Relaxed structures: Ir2GeSi

Films of Ir2GeSi with (100) faces were cut to different thicknesses. Each has the bulk's composition, and bare surfaces. The in-plane lattice was held at the bulk's, and all atoms relaxed.

The (100) surface of Ir2GeSi (P21), 4.8 Å film, relaxed in PBE (VASP):
8
Lattice="4.8574 0 0 0 4.84 0 0 0 16.2902" pbc="T T F"
Ge 4.457 0.779 6.494
Ir 2.085 1.635 6.76
Si 2.107 4.052 7.285
Ir 4.587 3.213 7.39
Ir 0.46 0.793 8.9
Si 2.94 1.632 9.006
Ir 2.961 4.055 9.53
Ge 0.59 3.199 9.796

The (100) surface of Ir2GeSi (P21), 9.7 Å film, relaxed in PBE (VASP):
16
Lattice="4.8574 0 0 0 4.84 0 0 0 21.1395" pbc="T T F"
Ge 4.419 0.787 6.471
Ir 2.031 1.646 6.737
Si 2.085 4.066 7.296
Ir 4.453 3.212 7.445
Ir 0.492 0.783 8.934
Si 2.962 1.619 8.938
Ir 2.898 4.066 9.723
Ge 0.55 3.182 9.777
Ge 4.591 0.762 11.362
Ir 2.243 1.646 11.417
Ir 4.649 3.203 12.205
Si 2.179 4.039 12.201
Ir 0.688 0.792 13.695
Si 3.056 1.646 13.843
Ir 3.11 4.066 14.402
Ge 0.722 3.207 14.668

The (100) surface of Ir2GeSi (P21), 14.5 Å film, relaxed in PBE (VASP):
24
Lattice="4.8574 0 0 0 4.84 0 0 0 25.9887" pbc="T T F"
Ge 4.432 0.802 6.476
Ir 2.052 1.654 6.743
Si 2.104 4.074 7.3
Ir 4.475 3.233 7.425
Ir 0.491 0.788 8.93
Si 2.974 1.626 8.942
Ir 2.917 4.063 9.73
Ge 0.563 3.184 9.776
Ge 4.601 0.761 11.361
Ir 2.224 1.601 11.421
Ir 4.604 3.218 12.204
Si 2.179 4.036 12.207
Ir 0.631 0.798 13.785
Si 3.056 1.616 13.781
Ge 0.634 3.181 14.628
Ir 3.011 4.021 14.567
Ge 4.672 0.764 16.213
Ir 2.318 1.643 16.259
Si 2.261 4.046 17.047
Ir 4.744 3.208 17.059
Ir 0.76 0.813 18.564
Si 3.131 1.654 18.688
Ir 3.183 4.074 19.246
Ge 0.803 3.222 19.513
